MgCdCa2O4 (P3m1)

MgCdCa2O4 was modelled from MgCdZn2O4 (P3m1; itself made from ZnO by substitution) by replacing Zn by Ca.

How was it computed?
We optimised the atoms and lattice with plane-wave PBE in VASP, keeping the symmetry. We then ran the hybrid HSE06@PBE (GPAW) on the result. For comparison we relaxed it with the machine-learned potential PET-OMat-S.

Computing times, on virtual CPUs of a shared server
Method | k-points | One run
PBE (VASP) | 10×10×1 | not given
HSE06@PBE (GPAW) | 5×5×1 | 3 min on 6 CPUs
PET-OMat-S | n/a | under 1 s on 1 CPU
One run is the wall time to compute the 16-atom cell from scratch, at fixed geometry with those k-points, plus any analysis of its bands, orbitals and charges, which differs between methods.

An atom moved by 0.8 Å as the cell relaxed, so its bonds may not be those that it was built with. The cell's proportions changed by 38% as it relaxed.

Where are the atoms?
Trigonal, P3m1 (No. 156), with a = 3.913 Å, c = 18.588 Å
O 1b (1/3, 2/3, 0.2172), 1a (0, 0, 0.0992), 1b (1/3, 2/3, 0.4827), 1a (0, 0, 0.3520), 1b (1/3, 2/3, 0.7440), 1a (0, 0, 0.6124), 1b (1/3, 2/3, 0.9943), 1a (0, 0, 0.8770)
Mg 1b (1/3, 2/3, 0.1021), 1a (0, 0, 0.9910)
Ca 1b (1/3, 2/3, 0.3517), 1a (0, 0, 0.2205), 1b (1/3, 2/3, 0.6157), 1a (0, 0, 0.4830)
Cd 1b (1/3, 2/3, 0.8722), 1a (0, 0, 0.7456)

What is known of its stability?
At 0 K, PET-OMat-S finds no imaginary vibration in a supercell of 64 atoms.

What does the calculation predict?
Property | Method and value
Band gap (eV) | PBE gives 1.33, HSE06@PBE gives 2.53
Formation energy (eV/atom) | PBE gives −2.323
Volume per atom (Å³) | PBE gives 15.40, PET-OMat-S gives 15.42
Bulk modulus (GPa) | PET-OMat-S gives 93

In PBE the gap is indirect; the valence edge is mainly O p; the conduction edge is mainly O p and Cd s.